Magnetic moments of Sr2Eu2Zn3Si5 (P-6m2)

The starting structure is that of Sr4Zn3Si5 (P-6m2), with the Sr on one of its sites replaced by Eu.

VASP relaxed the atoms and the lattice in PBE+U, with PBE PAW potentials (Si, Zn, Sr_sv, Eu), a 520 eV cutoff, Gaussian smearing of 0.1 eV, U = 6 eV on Eu f and 7×7×2 k-points along the computed cell's own vectors. The spins are collinear and spin–orbit coupling is left out, so no moment has an orbital part. An atom's moment is the part within a sphere round it, so the atoms' moments needn't add up to the cell's. In a test, a search of spin orders like the one below ended with antiparallel spins for three in four known antiferromagnets, and with parallel ones for seven in eight ferromagnets.

Computing times, on virtual CPUs of a shared Intel Xeon server
Method | k-points | Work | Runs | Total CPU time
PBE+U (VASP) | 7×7×2 | 1 cell of 12 atoms, relaxed | 7 | 31 h
A total includes any relaxation, mostly from another method's geometry, and further runs for band edges, spin states, other properties or references, whose cells and meshes can differ.

The PBE+U formation energy is against the pure elements, each relaxed by the same method, and has no fitted corrections. In a test on known compounds, such values lay typically 0.05 eV per atom from measured enthalpies, and over 0.18 in one case of ten. It doesn't show whether the crystal is stable against other compounds.

The crystal is hexagonal (P-6m2). Its 12-atom cell in fractional coordinates:
a, b, c = 4.246, 4.246, 18.159 Å; α, β, γ = 90°, 90°, 120°
Si 0.3333 0.6667 0.2554
Si 0.3333 0.6667 0.7446
Si 0.6667 0.3333 0
Si 0.6667 0.3333 0.5
Si 0.3333 0.6667 0
Zn 0.3333 0.6667 0.5
Zn 0.6667 0.3333 0.2541
Zn 0.6667 0.3333 0.7459
Sr 0 0 0.1295
Sr 0 0 0.8705
Eu 0 0 0.6223
Eu 0 0 0.3777

Spin moments in μB, in the same order of atoms:
PBE+U: −0.02 −0.02 0.00 −0.04 0.00 0.01 0.00 0.00 0.00 0.00 6.73 6.73

Property | Method and value
Net spin moment of the 12-atom cell | PBE+U gives 14.18 μB
Formation energy | PBE+U gives −0.416 eV/atom
Volume | PBE+U gives 23.62 Å³ per atom

In PBE+U the state given has parallel spins, and no gap or one of under 0.1 eV. Its spins started with sizes of 7 μB on Eu. The crystal was first relaxed from a start with parallel spins, and two other patterns of signs were then tried at that geometry. The first state is the one given. The nearest other had antiparallel spins that cancel, and lay within 1 meV per atom of Eu of it, above or below. So small a difference leaves the true order open. The relaxation kept the symmetry of the atoms and their starting spins. Any distortions of under 0.02 Å were then averaged out.